Relaxed structures: SrZnO2

In SrZnO2, a fraction x of the Sr atoms was replaced by Ba. Every composition used one cell of 16 atoms with 4 of these sites, and the atoms and the lattice relaxed.

BaSr3Zn4O8 (Pm), relaxed in PBEsol (our DFT code):
{"group": "Pm", "cell": {"a": 5.827, "b": 3.353, "c": 11.438, "beta": 91.07}, "sites": [["Ba", "1b", 0.7155, 0.5, 0.3719], ["O", "1a", 0.2322, 0, 0.9583], ["O", "1a", 0.4567, 0, 0.2361], ["O", "1a", 0.7277, 0, 0.5541], ["O", "1a", 0.9703, 0, 0.2485], ["O", "1b", 0.0452, 0.5, 0.7431], ["O", "1b", 0.2503, 0.5, 0.4563], ["O", "1b", 0.54, 0.5, 0.7624], ["O", "1b", 0.7619, 0.5, 0.039], ["Sr", "1a", 0.2944, 0, 0.6324], ["Sr", "1a", 0.8053, 0, 0.8699], ["Sr", "1b", 0.1983, 0.5, 0.1268], ["Zn", "1a", 0.2234, 0, 0.3632], ["Zn", "1a", 0.7119, 0, 0.1279], ["Zn", "1b", 0.2884, 0.5, 0.8703], ["Zn", "1b", 0.7785, 0.5, 0.6397]]}

BaSrZn2O4 (Pmn21), relaxed in PBEsol (our DFT code):
{"group": "Pmn2_1", "cell": {"a": 3.386, "b": 5.858, "c": 11.591}, "sites": [["Ba", "2a", 0, 0.9746, 0.8734], ["O", "2a", 0, 0.017, 0.5525], ["O", "2a", 0, 0.2834, 0.2394], ["O", "2a", 0, 0.5039, 0.9551], ["O", "2a", 0, 0.764, 0.2507], ["Sr", "2a", 0, 0.4685, 0.6275], ["Zn", "2a", 0, 0.0191, 0.1375], ["Zn", "2a", 0, 0.5174, 0.3639]]}

BaSrZn2O4 (Pmn21), relaxed in LDA (SIESTA):
{"group": "Pmn2_1", "cell": {"a": 3.355, "b": 5.768, "c": 11.493}, "sites": [["Ba", "2a", 0, 0.9683, 0.8723], ["O", "2a", 0, 0.018, 0.5519], ["O", "2a", 0, 0.2903, 0.2392], ["O", "2a", 0, 0.5004, 0.9567], ["O", "2a", 0, 0.7699, 0.2506], ["Sr", "2a", 0, 0.4618, 0.6281], ["Zn", "2a", 0, 0.0261, 0.1361], ["Zn", "2a", 0, 0.5241, 0.3652]]}

Ba3SrZn4O8 (Pm), relaxed in PBEsol (our DFT code):
{"group": "Pm", "cell": {"a": 5.88, "b": 3.419, "c": 11.749, "beta": 90.36}, "sites": [["Ba", "1a", 0.2575, 0, 0.6241], ["Ba", "1a", 0.7625, 0, 0.8779], ["Ba", "1b", 0.7375, 0.5, 0.3724], ["O", "1a", 0.251, 0, 0.9558], ["O", "1a", 0.4775, 0, 0.2373], ["O", "1a", 0.751, 0, 0.555], ["O", "1a", 0.992, 0, 0.2484], ["O", "1b", 0.0114, 0.5, 0.7509], ["O", "1b", 0.2581, 0.5, 0.4426], ["O", "1b", 0.506, 0.5, 0.7534], ["O", "1b", 0.7711, 0.5, 0.0541], ["Sr", "1b", 0.2255, 0.5, 0.1265], ["Zn", "1a", 0.2441, 0, 0.3565], ["Zn", "1a", 0.739, 0, 0.1371], ["Zn", "1b", 0.2594, 0.5, 0.8659], ["Zn", "1b", 0.7562, 0.5, 0.642]]}

BaZnO2 (Cmcm), relaxed in LDA (SIESTA):
{"group": "Cmcm", "cell": {"a": 3.424, "b": 11.797, "c": 5.817}, "sites": [["Ba", "4c", 0, 0.1262, 0.75], ["O", "4b", 0, 0.5, 0], ["O", "4c", 0, 0.1942, 0.25], ["Zn", "4c", 0, 0.3904, 0.75]]}
